Relaxed structures: Cu

A uniaxial stress strained pure Cu along [001]. Positive strain is tensile. The atoms and the rest of the lattice relaxed, so that the only stress is the imposed one.

Cu (Fm-3m), -1.5% uniaxial strain along [001], relaxed in r2SCAN (VASP):
{"group": "I4/mmm", "cell": {"a": 2.548, "c": 3.527}, "sites": [["Cu", "2a", 0, 0, 0]]}

Cu (Fm-3m), -1.5% uniaxial strain along [001], relaxed in PBEsol (GPAW):
{"group": "I4/mmm", "cell": {"a": 2.546, "c": 3.525}, "sites": [["Cu", "2a", 0, 0, 0]]}

Cu (Fm-3m), -1.5% uniaxial strain along [001], relaxed in LDA (VASP):
{"group": "I4/mmm", "cell": {"a": 2.509, "c": 3.472}, "sites": [["Cu", "2a", 0, 0, 0]]}

Cu (Fm-3m), +1.5% uniaxial strain along [001], relaxed in r2SCAN (VASP):
{"group": "I4/mmm", "cell": {"a": 2.517, "c": 3.634}, "sites": [["Cu", "2a", 0, 0, 0]]}

Cu (Fm-3m), +1.5% uniaxial strain along [001], relaxed in PBEsol (GPAW):
{"group": "I4/mmm", "cell": {"a": 2.515, "c": 3.632}, "sites": [["Cu", "2a", 0, 0, 0]]}

Cu (Fm-3m), +1.5% uniaxial strain along [001], relaxed in LDA (VASP):
{"group": "I4/mmm", "cell": {"a": 2.477, "c": 3.578}, "sites": [["Cu", "2a", 0, 0, 0]]}

Cu (Fm-3m), +3% uniaxial strain along [001], relaxed in r2SCAN (VASP):
{"group": "I4/mmm", "cell": {"a": 2.502, "c": 3.688}, "sites": [["Cu", "2a", 0, 0, 0]]}

Cu (Fm-3m), +3% uniaxial strain along [001], relaxed in PBEsol (GPAW):
{"group": "I4/mmm", "cell": {"a": 2.501, "c": 3.686}, "sites": [["Cu", "2a", 0, 0, 0]]}

Cu (Fm-3m), +3% uniaxial strain along [001], relaxed in LDA (VASP):
{"group": "I4/mmm", "cell": {"a": 2.463, "c": 3.631}, "sites": [["Cu", "2a", 0, 0, 0]]}

Cu (Fm-3m), +3% uniaxial strain along [001], other dimensions held, relaxed in r2SCAN (VASP):
{"group": "I4/mmm", "cell": {"a": 2.532, "c": 3.688}, "sites": [["Cu", "2a", 0, 0, 0]]}

Cu (Fm-3m), +3% uniaxial strain along [001], other dimensions held, relaxed in PBEsol (GPAW):
{"group": "I4/mmm", "cell": {"a": 2.53, "c": 3.686}, "sites": [["Cu", "2a", 0, 0, 0]]}

Cu (Fm-3m), +3% uniaxial strain along [001], other dimensions held, relaxed in LDA (VASP):
{"group": "I4/mmm", "cell": {"a": 2.493, "c": 3.631}, "sites": [["Cu", "2a", 0, 0, 0]]}
